Relaxed structures: Ag2SnSbTe4

In Ag2SnSbTe4, every Te atom was replaced by S or Se. Each began in the structure of Ag2SnSbTe4, and the atoms and the lattice relaxed within its symmetry.

Ag2SnSbTe4 (P2/m), relaxed in PBEsol (GPAW):
{"group": "P2/m", "cell": {"a": 7.232, "b": 4.248, "c": 7.37, "beta": 109.83}, "sites": [["Ag", "1a", 0, 0, 0], ["Ag", "1f", 0, 0.5, 0.5], ["Sb", "1g", 0.5, 0, 0.5], ["Sn", "1e", 0.5, 0.5, 0], ["Te", "2m", 0.2312, 0, 0.7434], ["Te", "2n", 0.2325, 0.5, 0.2449]]}

Ag2SnSbS4 (P2/m), unstable to distortion according to a learned potential, relaxed in PBEsol (GPAW):
{"group": "P2/m", "cell": {"a": 6.518, "b": 3.873, "c": 6.73, "beta": 110.07}, "sites": [["Ag", "1a", 0, 0, 0], ["Ag", "1f", 0, 0.5, 0.5], ["S", "2m", 0.2401, 0, 0.7461], ["S", "2n", 0.2411, 0.5, 0.2471], ["Sb", "1g", 0.5, 0, 0.5], ["Sn", "1e", 0.5, 0.5, 0]]}

Ag2SnSbSe4 (P2/m), relaxed in PBEsol (GPAW):
{"group": "P2/m", "cell": {"a": 6.797, "b": 4.025, "c": 6.987, "beta": 109.98}, "sites": [["Ag", "1a", 0, 0, 0], ["Ag", "1f", 0, 0.5, 0.5], ["Sb", "1g", 0.5, 0, 0.5], ["Se", "2m", 0.2361, 0, 0.7446], ["Se", "2n", 0.2368, 0.5, 0.2464], ["Sn", "1e", 0.5, 0.5, 0]]}

Ag2SnSbSe4 (P2/m), held on the lattice of Ag2SnSbTe4, relaxed in r2SCAN (VASP):
{"group": "P2/m", "cell": {"a": 7.403, "b": 4.301, "c": 7.47, "beta": 109.62}, "sites": [["Ag", "1a", 0, 0, 0], ["Ag", "1f", 0, 0.5, 0.5], ["Sb", "1g", 0.5, 0, 0.5], ["Se", "2m", 0.2545, 0, 0.7483], ["Se", "2n", 0.2568, 0.5, 0.255], ["Sn", "1e", 0.5, 0.5, 0]]}

Ag2SnSbSe4 (P2/m), held on the lattice of Ag2SnSbTe4, relaxed in PBEsol (GPAW):
{"group": "P2/m", "cell": {"a": 7.232, "b": 4.248, "c": 7.37, "beta": 109.81}, "sites": [["Ag", "1a", 0, 0, 0], ["Ag", "1f", 0, 0.5, 0.5], ["Sb", "1g", 0.5, 0, 0.5], ["Se", "2m", 0.2446, 0, 0.7442], ["Se", "2n", 0.2471, 0.5, 0.2532], ["Sn", "1e", 0.5, 0.5, 0]]}
